Relaxed structures: NaAu3HfTe4

One point defect at a time was put into NaAu3HfTe4: Na vacancy; Au vacancy. The perfect cell has 36 atoms. Its lattice was held, and the atoms relaxed.

NaAu3HfTe4 (P-43m), relaxed in GAM (VASP):
{"group": "P-43m", "cell": {"a": 6.701}, "sites": [["Au", "3c", 0, 0.5, 0.5], ["Hf", "1b", 0.5, 0.5, 0.5], ["Na", "1a", 0, 0, 0], ["Te", "4e", 0.2626, 0.2626, 0.7374]]}

A neutral Na vacancy in NaAu3HfTe4 (P-43m), 36-atom cell, relaxed in r2SCAN (VASP):
{"group": "I-43m", "cell": {"a": 13.069}, "sites": [["Au", "24g", 0.0037, 0.2457, 0.7543], ["Hf", "8c", 0.2439, 0.2439, 0.7561], ["Na", "6b", 0, 0, 0.5], ["Te", "8c", 0.1209, 0.1209, 0.8791], ["Te", "24g", 0.1306, 0.3682, 0.6318]]}

A neutral Na vacancy in NaAu3HfTe4 (P-43m), 36-atom cell, relaxed in PBEsol (VASP):
{"group": "I-43m", "cell": {"a": 12.944}, "sites": [["Au", "24g", 0.0022, 0.2454, 0.7546], ["Hf", "8c", 0.2432, 0.2432, 0.7568], ["Na", "6b", 0, 0, 0.5], ["Te", "8c", 0.1195, 0.1195, 0.8805], ["Te", "24g", 0.1297, 0.3682, 0.6318]]}

A neutral Na vacancy in NaAu3HfTe4 (P-43m), 36-atom cell, relaxed in GAM (VASP):
{"group": "I-43m", "cell": {"a": 13.402}, "sites": [["Au", "24g", 0.014, 0.2478, 0.7522], ["Hf", "8c", 0.2434, 0.2434, 0.7566], ["Na", "6b", 0, 0, 0.5], ["Te", "8c", 0.1215, 0.1215, 0.8785], ["Te", "24g", 0.1323, 0.1323, 0.3641]]}

A neutral Au vacancy in NaAu3HfTe4 (P-43m), 36-atom cell, relaxed in r2SCAN (VASP):
{"group": "I-42m", "cell": {"a": 13.069, "c": 13.069}, "sites": [["Au", "2b", 0, 0, 0.5], ["Au", "4c", 0, 0.5, 0], ["Au", "16j", 0.0038, 0.2473, 0.7488], ["Hf", "4d", 0, 0.5, 0.25], ["Hf", "4e", 0, 0, 0.2571], ["Na", "8i", 0.2443, 0.2443, 0.9973], ["Te", "8i", 0.1149, 0.1149, 0.87], ["Te", "8i", 0.1222, 0.1222, 0.3743], ["Te", "16j", 0.1186, 0.378, 0.1304]]}

A neutral Au vacancy in NaAu3HfTe4 (P-43m), 36-atom cell, relaxed in PBEsol (VASP):
{"group": "I-42m", "cell": {"a": 12.944, "c": 12.944}, "sites": [["Au", "2b", 0, 0, 0.5], ["Au", "4c", 0, 0.5, 0], ["Au", "16j", 0.0023, 0.2475, 0.7488], ["Hf", "4d", 0, 0.5, 0.25], ["Hf", "4e", 0, 0, 0.2589], ["Na", "8i", 0.2429, 0.2429, 0.9973], ["Te", "8i", 0.1144, 0.1144, 0.8701], ["Te", "8i", 0.1232, 0.1232, 0.3755], ["Te", "16j", 0.1196, 0.378, 0.1299]]}

A neutral Au vacancy in NaAu3HfTe4 (P-43m), 36-atom cell, relaxed in GAM (VASP):
{"group": "I-42m", "cell": {"a": 13.402, "c": 13.402}, "sites": [["Au", "2b", 0, 0, 0.5], ["Au", "4c", 0, 0.5, 0], ["Au", "16j", 0.005, 0.2434, 0.7498], ["Hf", "4d", 0, 0.5, 0.25], ["Hf", "4e", 0, 0, 0.2589], ["Na", "8i", 0.2434, 0.2434, 0.9974], ["Te", "8i", 0.1108, 0.1108, 0.8713], ["Te", "8i", 0.1207, 0.1207, 0.3739], ["Te", "16j", 0.1169, 0.3799, 0.1329]]}
